Relaxed structures: HfPtGa6

One point defect at a time was put into HfPtGa6: Pt vacancy; Hf interstitial. The perfect cell has 32 atoms. Its lattice was held, and the atoms relaxed.

A neutral Pt vacancy in HfPtGa6 (R-3m), 32-atom cell, relaxed in r2SCAN:
{"group": "R-3m", "cell": {"a": 8.661, "c": 27.049}, "sites": [["Ga", "18h", 0.0271, 0.5135, 0.9525], ["Ga", "18h", 0.035, 0.5175, 0.4537], ["Ga", "18h", 0.0467, 0.5234, 0.2121], ["Ga", "18h", 0.1009, 0.5505, 0.7031], ["Hf", "6c", 0, 0, 0.1282], ["Hf", "6c", 0, 0, 0.3661], ["Pt", "3b", 0, 0, 0.5], ["Pt", "6c", 0, 0, 0.2519]]}

A neutral Pt vacancy in HfPtGa6 (R-3m), 32-atom cell, relaxed in PBEsol:
{"group": "R-3m", "cell": {"a": 8.661, "c": 26.585}, "sites": [["Ga", "18h", 0.0265, 0.5133, 0.452], ["Ga", "18h", 0.0337, 0.5168, 0.9529], ["Ga", "18h", 0.043, 0.5215, 0.7096], ["Ga", "18h", 0.0903, 0.5452, 0.2023], ["Hf", "6c", 0, 0, 0.1328], ["Hf", "6c", 0, 0, 0.3715], ["Pt", "3a", 0, 0, 0], ["Pt", "6c", 0, 0, 0.2482]]}

A neutral Hf interstitial in HfPtGa6 (R-3m), 32-atom cell, relaxed in r2SCAN:
{"group": "C2/m", "cell": {"a": 15.002, "b": 8.661, "c": 10.31, "beta": 119.01}, "sites": [["Ga", "4i", 0.0639, 0.5, 0.6849], ["Ga", "4i", 0.0663, 0, 0.2977], ["Ga", "4i", 0.1881, 0.5, 0.9659], ["Ga", "4i", 0.2062, 0, 0.5537], ["Ga", "8j", 0.0895, 0.2873, 0.4939], ["Ga", "8j", 0.108, 0.246, 0.9675], ["Ga", "8j", 0.1185, 0.2604, 0.2225], ["Ga", "8j", 0.1922, 0.2089, 0.765], ["Hf", "2a", 0, 0, 0], ["Hf", "2b", 0, 0.5, 0], ["Hf", "2c", 0, 0, 0.5], ["Hf", "4i", 0.2372, 0, 0.2479], ["Pt", "4i", 0.1111, 0.5, 0.3463], ["Pt", "4i", 0.1253, 0, 0.8567]]}

A neutral Hf interstitial in HfPtGa6 (R-3m), 32-atom cell, relaxed in PBEsol:
{"group": "C2/m", "cell": {"a": 15.002, "b": 8.661, "c": 10.175, "beta": 119.44}, "sites": [["Ga", "4i", 0.0638, 0, 0.1827], ["Ga", "4i", 0.0693, 0.5, 0.8012], ["Ga", "4i", 0.1897, 0, 0.4695], ["Ga", "4i", 0.208, 0.5, 0.0639], ["Ga", "8j", 0.0898, 0.2147, 0.9913], ["Ga", "8j", 0.104, 0.2529, 0.4613], ["Ga", "8j", 0.1217, 0.2409, 0.7242], ["Ga", "8j", 0.192, 0.2865, 0.2698], ["Hf", "2b", 0, 0.5, 0], ["Hf", "2c", 0, 0, 0.5], ["Hf", "2d", 0, 0.5, 0.5], ["Hf", "4i", 0.2378, 0.5, 0.7491], ["Pt", "4i", 0.1097, 0, 0.8429], ["Pt", "4i", 0.1225, 0.5, 0.3532]]}
